Relaxed structures: Al2SiO5

One point defect at a time was put into Al2SiO5: O vacancy (next to 1 Si); Al vacancy (4-fold site). The perfect cell has 32 atoms. Its lattice was held, and the atoms relaxed.

Al2SiO5 (Pnma), relaxed in PBEsol (VASP):
{"group": "Pnma", "cell": {"a": 7.694, "b": 5.79, "c": 7.518}, "sites": [["Al", "4a", 0, 0, 0], ["Al", "4c", 0.1558, 0.75, 0.6422], ["O", "4c", 0.0025, 0.75, 0.4761], ["O", "4c", 0.067, 0.75, 0.8571], ["O", "4c", 0.092, 0.25, 0.8615], ["O", "8d", 0.2214, 0.5141, 0.1264], ["Si", "4c", 0.1602, 0.25, 0.6539]]}

A neutral O vacancy (next to 1 Si) in Al2SiO5 (Pnma), 32-atom cell, relaxed in PBEsol (VASP):
31
Lattice="0 5.7898 0 0 0 7.5178 7.6935 0 0" pbc="T T T"
Al 0.043 2.908 0.012
Al 0.043 5.777 0.012
O 3.891 4.342 0.273
Al 2.642 1.447 1.047
O 1.721 2.994 0.994
O 6.99 4.342 1.035
O 1.721 5.691 0.994
O 7.177 1.447 1.056
Si 2.707 4.342 1.392
Si 6.452 4.342 2.583
O 3.352 1.447 2.662
Al 6.482 1.447 2.665
O 5.532 2.982 2.795
O 5.532 5.703 2.795
O 7.687 4.342 3.58
Al 3.849 0.025 3.747
Al 3.849 2.87 3.747
O 7.63 1.447 3.945
O 2.124 0.078 4.636
O 2.124 2.817 4.636
O 4.549 1.447 4.793
Al 1.177 4.342 4.822
O 4.297 4.342 4.799
Si 1.215 1.447 4.887
Si 5.094 1.447 6.358
O 0.532 4.342 6.439
O 5.989 0.068 6.546
O 0.744 1.447 6.468
O 5.989 2.827 6.546
Al 4.996 4.342 6.47
O 3.827 1.447 7.314

A neutral Al vacancy (4-fold site) in Al2SiO5 (Pnma), 32-atom cell, spin-polarized, relaxed in PBEsol (VASP):
31
Lattice="0 5.7898 0 0 0 7.5178 7.6935 0 0" pbc="T T T"
O 3.841 4.342 0.261
O 1.689 2.957 0.942
O 1.689 5.728 0.942
O 7.158 1.447 1.016
O 7.058 4.342 1.025
Al 2.671 1.447 1.1
Si 2.571 4.342 1.215
Si 6.507 4.342 2.571
O 3.311 1.447 2.718
O 5.422 3.146 2.765
O 3.02 4.342 2.793
O 5.422 5.538 2.765
O 0.038 4.342 3.601
O 0.15 1.447 3.707
Al 3.901 0.008 3.761
Al 3.901 2.887 3.761
O 2.189 0.079 4.747
O 2.189 2.816 4.747
O 4.578 1.447 4.81
Al 1.263 4.342 4.815
Si 1.295 1.447 4.887
O 4.323 4.342 4.913
O 0.656 1.447 6.399
Si 5.062 1.447 6.372
O 0.531 4.342 6.41
Al 5.012 4.342 6.53
O 5.973 0.084 6.626
O 5.973 2.811 6.626
O 3.783 1.447 7.311
Al 0.02 2.914 7.49
Al 0.02 5.771 7.49
